V2Al3 (C2/m)

The starting structure is a calculated one from the Alexandria database (agm003287293).

Method
We optimised the atoms and lattice with plane-wave r2SCAN in our DFT code, keeping the symmetry. For comparison we relaxed it with the hybrid HSE06 (our DFT code).

Computing times, on virtual CPUs of a shared AMD EPYC server
Method | k-points | One run
r2SCAN (our DFT code) | 11×11×11 | 56 s on 1 CPU
MS-PBEl (VASP) | 11×11×11 | not given
r2SCAN+SOC (our DFT code) | 11×11×11 | 67 s on 2 CPUs
HISS (our DFT code) | 9×9×9 | 42 s on 4 CPUs
HSE06 (our DFT code) | 9×9×9 | 35 s on 4 CPUs
PBEsol+DMFT (w2dynamics) | 12×12×12 | not given
One run is the wall time to compute the 5-atom cell from scratch, at fixed geometry with those k-points, plus any analysis of its bands, orbitals and charges, which differs between methods. DMFT's k-points and times are for primitive cells, which can have fewer atoms, and one run covers its bands and all the iterations of its loop.

The plasma energy is the unscreened one, from the bands' slopes on the Fermi surface, which was sampled on a fine grid of its own, and not on the k-mesh. It is not the plasmon's energy, which is shifted by transitions between bands. Among metals that have been measured, Drude fits to optical data mostly come within 10% of such values for simple and noble metals. They are up to about 40% lower for transition metals and their compounds, and lower still for strongly correlated ones. The mean over directions is a root mean square. The resistivity is only the part that phonons cause in a perfect, ordered crystal, by the Boltzmann equation with harmonic phonons and no thermal expansion. In tests, half of 74 compounds measured 1.1 to 2 times r2SCAN's value, or 1.2 to 2.1 times PBEsol's, in part from their defects. A quarter measured more, carbides often several times as much, and a few about a third less than was computed. The mean over directions is the inverse of the mean conductivity, and is near a polycrystal's value. HSE06 tends to make a metal's bands too wide and its moments too large, so a GGA is often nearer to measurement.

Structure
The crystal is monoclinic (C2/m). Its primitive cell in JSON:
{"lattice_angstrom": [[0.0, -3.3821, 0.0], [-4.572, 1.6911, 0.0043], [-0.1352, 1.6911, -4.6355]], "species": ["Al", "Al", "Al", "V", "V"], "fractional": [[0.0, 0.0, 0.0], [0.8144, 0.4088, 0.22], [0.1856, 0.5912, 0.78], [0.6107, 0.8334, 0.388], [0.3893, 0.1666, 0.612]]}

Stability
At 0 K, r2SCAN finds no imaginary vibration in a supercell of 320 atoms.

Properties
Property | Method and value
Formation energy (eV/atom) | r2SCAN gives −0.281, HSE06 gives −0.325
Volume per atom (Å³) | r2SCAN gives 14.34, HSE06 gives 14.25
Resistivity from phonons at 300 K (mean over directions), in μΩ cm | r2SCAN gives 16.2
Drude plasma energy (mean over directions), in eV | r2SCAN gives 3.63

It has no band gap in r2SCAN, and the states at the Fermi level are mainly V d. It has none in HISS or HSE06 either. Dynamical mean-field theory (PBEsol+DMFT in w2dynamics; U = 4.9 eV and J = 0.64 eV on V d) describes the paramagnet at 600 K. Such results depend on U and J. The paramagnet is a Fermi liquid. It has a mass enhancement of 1.3 and no large unscreened d moment.